Relaxed structures: ZrTiAl2Sb2

One point defect at a time was put into ZrTiAl2Sb2: Ti vacancy; Zr vacancy; Ti-on-Sb antisite. The perfect cell has 36 atoms. Its lattice was held, and the atoms relaxed.

ZrTiAl2Sb2 (F222), relaxed in PBE (VASP):
{"group": "F222", "cell": {"a": 5.451, "b": 9.292, "c": 9.485}, "sites": [["Al", "8f", 0, 0.1802, 0], ["Sb", "8i", 0.25, 0.0833, 0.25], ["Ti", "4b", 0, 0, 0.5], ["Zr", "4d", 0.25, 0.25, 0.75]]}

A neutral Ti vacancy in ZrTiAl2Sb2 (F222), 36-atom cell, relaxed in PBE (VASP):
{"group": "C222", "cell": {"a": 9.485, "b": 16.354, "c": 9.292}, "sites": [["Al", "4i", 0, 0, 0.1784], ["Al", "4j", 0, 0.5, 0.3317], ["Al", "8l", 0.002, 0.3361, 0.1821], ["Al", "8l", 0.0023, 0.1706, 0.6847], ["Sb", "4k", 0.25, 0.25, 0.5811], ["Sb", "4k", 0.25, 0.25, 0.9164], ["Sb", "8l", 0.2401, 0.0816, 0.4212], ["Sb", "8l", 0.2498, 0.4168, 0.0853], ["Ti", "2b", 0, 0.5, 0], ["Ti", "4g", 0, 0.1657, 0], ["Ti", "4h", 0, 0.3336, 0.5], ["Zr", "4k", 0.25, 0.25, 0.2503], ["Zr", "8l", 0.2473, 0.4162, 0.7531]]}

A neutral Zr vacancy in ZrTiAl2Sb2 (F222), 36-atom cell, relaxed in PBE (VASP):
{"group": "C222", "cell": {"a": 9.485, "b": 16.354, "c": 9.292}, "sites": [["Al", "4k", 0.25, 0.25, 0.5662], ["Al", "4k", 0.25, 0.25, 0.9311], ["Al", "8l", 0.2394, 0.4225, 0.4358], ["Al", "8l", 0.2498, 0.4166, 0.0725], ["Sb", "4i", 0, 0, 0.3337], ["Sb", "4j", 0, 0.5, 0.165], ["Sb", "8l", 0.0009, 0.167, 0.1676], ["Sb", "8l", 0.0027, 0.3337, 0.6663], ["Ti", "4k", 0.25, 0.25, 0.2534], ["Ti", "8l", 0.2482, 0.0838, 0.7549], ["Zr", "2a", 0, 0, 0], ["Zr", "4g", 0, 0.3323, 0], ["Zr", "4h", 0, 0.1651, 0.5]]}

A neutral Ti-on-Sb antisite in ZrTiAl2Sb2 (F222), 36-atom cell, relaxed in PBE (VASP):
36
Lattice="0 9.2918 0 8.1769 0 4.7427 8.1769 0 -4.7427" pbc="T T T"
Ti 9.54 0.599 -2.371
Zr 6.794 2.342 -2.38
Sb 9.54 3.591 -2.371
Sb 6.816 5.428 -2.374
Sb 12.264 5.428 -2.368
Zr 9.54 6.776 -2.371
Sb 6.968 8.613 -2.362
Sb 12.112 8.613 -2.381
Ti 2.755 0.026 -0.069
Al 10.758 1.658 -0.058
Al 5.451 1.594 0
Al 2.759 2.949 -0.011
Al 8.144 2.949 0.011
Al 13.628 2.918 0
Ti 5.451 4.64 0
Ti 0.018 4.694 0.001
Ti 10.884 4.694 -0.001
Al 2.787 6.285 -0.029
Al 8.116 6.285 0.029
Al 13.628 6.329 0
Al 0.106 7.701 0.03
Al 5.451 7.698 0
Al 10.796 7.701 -0.03
Ti 13.628 9.252 0
Ti 8.147 0.026 0.069
Al 0.145 1.658 0.058
Sb 12.279 0.801 2.307
Sb 12.274 3.893 2.342
Zr 12.261 7.012 2.331
Sb 6.801 0.801 2.436
Zr 4.109 2.342 2.38
Zr 9.54 2.375 2.371
Sb 6.805 3.893 2.401
Sb 9.54 5.461 2.371
Zr 6.818 7.012 2.411
Sb 9.54 8.571 2.371
